Computed properties of HfNbTa4Si12 (I222)

HfNbTa4Si12 was derived from HfTa2Si6 (C222; itself made from TaSi2 by substitution) by replacing 50% of the Hf by Nb in an ordered pattern.

We optimised the atoms and lattice with plane-wave r2SCAN in VASP, keeping the symmetry. For comparison we relaxed it with PBEsol (VASP) and the machine-learned potential SevenNet-l3i5.

Computing times, on virtual CPUs of a shared Intel Xeon server
Method | k-points | One run
r2SCAN (VASP) | 7×7×7 | not given
r2SCAN (GPAW) | 7×7×7 | 11 min on 8 CPUs
PBEsol (VASP) | 7×7×7 | not given
LAK (VASP) | 7×7×7 | not given
SevenNet-l3i5 | n/a | 1.1 s on 1 CPU
One run is the wall time to compute the 18-atom cell from scratch, at fixed geometry with those k-points, plus any analysis of its bands, orbitals and charges, which differs between methods.

The density of states is a broadened average over interpolated bands, and can be 20% or more from the value at the Fermi level itself.

{"space_group": "I222 (No. 23)", "abc_angstrom": [4.812, 8.315, 13.205], "angles": [90, 90, 90], "sites": [["Si", "4h", 0, 0.1586, 0.5], ["Si", "4g", 0, 0.1556, 0], ["Si", "8k", 0.7611, 0.0788, 0.1663], ["Si", "8k", 0.2386, 0.0813, 0.3312], ["Nb", "2b", 0.5, 0, 0], ["Hf", "2d", 0, 0.5, 0], ["Ta", "8k", 0.2468, 0.2509, 0.1667]]}

At 0 K, SevenNet-l3i5 finds no imaginary vibration in a supercell of 36 atoms.

Property | Method and value
Formation energy (eV/atom) | r2SCAN gives −0.468, PBEsol gives −0.602, SevenNet-l3i5 gives −0.507
Volume per atom (Å³) | r2SCAN gives 14.68, PBEsol gives 14.54, SevenNet-l3i5 gives 14.91
Bulk modulus (GPa) | SevenNet-l3i5 gives 181
Density of states within 0.4 eV of E_F (states/eV per atom) | r2SCAN gives 0.26, PBEsol gives 0.29

It has no band gap in r2SCAN.